Monoclinic InGaSe3 from first principles

InGaSe3 was modelled from InGaS3 (C2/m; itself made from Ga2O3 by substitution) by replacing S by Se.

Structure relaxed by PBEsol in the program VASP.

Computing times, on virtual CPUs of a shared server
Method | k-points | One run
PBEsol (VASP) | 8×4×8 | 2.9 min on 6 CPUs
revTPSS (VASP) | 8×4×8 | 2.5 min on 12 CPUs
One run is the wall time to compute the 10-atom cell from scratch, at fixed geometry with those k-points, plus any analysis of its bands, orbitals and charges, which differs between methods.

A machine-learned potential finds that this structure, once disturbed, distorts and gains at least 86 meV per atom.

The crystal is monoclinic (C2/m). Its primitive cell in POSCAR format:
InGaSe3
1.0
0 3.9779 0
-1.8061 0 7.4621
8.2143 -1.989 0.0493
Se Ga In
6 2 2
Direct
0.4873 0.7261 0.9746
0.5127 0.2739 0.0254
0.8311 0.4501 0.6622
0.1689 0.5499 0.3378
0.196 0.1172 0.392
0.804 0.8828 0.608
0.3261 0.6884 0.6521
0.6739 0.3116 0.3479
0.9134 0.1848 0.8268
0.0866 0.8152 0.1732

In has 4 Se at 2.56 to 2.69 Å; Ga has 6 Se at 2.56 to 2.72 Å.

Formation energy (eV/atom): PBEsol gives −0.406
Volume per atom (Å³): PBEsol gives 24.42

It has no band gap in PBEsol. The machine-learned potential SevenNet-l3i5 has no result, as it relaxes the crystal to another structure.